Crystal record: RhCu (I41/amd)

This crystal was built from AuCu (I41/amd) by replacing Au by Rh.

How was it computed?
The geometry is from r2SCAN (our DFT code, 500 eV cutoff) under symmetry constraints. Values from PBEsol (our DFT code) follow a separate relaxation.

Computing times, on virtual CPUs of a shared AMD EPYC server
Method | k-points | One run
r2SCAN (our DFT code) | 13×13×13 | 53 s on 1 CPU
PBEsol (our DFT code) | 13×13×13 | 32 s on 1 CPU
MS1 (VASP) | 13×13×13 | not given
r2SCAN+rVV10 (VASP) | 13×13×13 | not given
HSE06 (our DFT code) | 11×11×11 | 48 s on 8 CPUs
One run is the wall time to compute the 4-atom cell from scratch, at fixed geometry with those k-points, plus any analysis of its bands, orbitals and charges, which differs between methods.

The plasma energy is the unscreened one, from the bands' slopes on the Fermi surface, which was sampled on a fine grid of its own, and not on the k-mesh. It is not the plasmon's energy, which is shifted by transitions between bands. Among metals that have been measured, Drude fits to optical data mostly come within 10% of such values for simple and noble metals. They are up to about 40% lower for transition metals and their compounds, and lower still for strongly correlated ones. The mean over directions is a root mean square. The resistivity is only the part that phonons cause in a perfect, ordered crystal, by the Boltzmann equation with harmonic phonons and no thermal expansion. In tests, half of 74 compounds measured 1.1 to 2 times r2SCAN's value, or 1.2 to 2.1 times PBEsol's, in part from their defects. A quarter measured more, carbides often several times as much, and a few about a third less than was computed. The mean over directions is the inverse of the mean conductivity, and is near a polycrystal's value.

Where are the atoms?
The crystal is tetragonal (I41/amd). Its primitive cell in JSON:
{"lattice_angstrom": [[-1.8516, 1.8516, 3.7136], [1.8516, -1.8516, 3.7136], [1.8516, 1.8516, -3.7136]], "species": ["Cu", "Cu", "Rh", "Rh"], "fractional": [[0.25, 0.75, 0.5], [0.5, 0.5, 0.0], [0.0, 0.0, 0.0], [0.75, 0.25, 0.5]]}

What does the calculation predict?
Property | r2SCAN | PBEsol
Formation energy (eV/atom) | 0.062 | 0.085
Volume per atom (Å³) | 12.73 | 12.55
Resistivity from phonons at 300 K (mean over directions), in μΩ cm | 23.53 | 21.59
Drude plasma energy (mean over directions), in eV | 3.99 | 4.18

It has no band gap in r2SCAN, and the states at the Fermi level are mainly Rh d. It has none in HSE06 either. Local-orbital BLYP in the program SIESTA disagrees on the volume per atom, giving 13.87 Å³.

What is known of its stability?
At 0 K, r2SCAN finds no imaginary vibration in a supercell of 500 atoms, though the machine-learned potential SevenNet-l3i5 finds it unstable against strain. In r2SCAN it is unstable against its elements.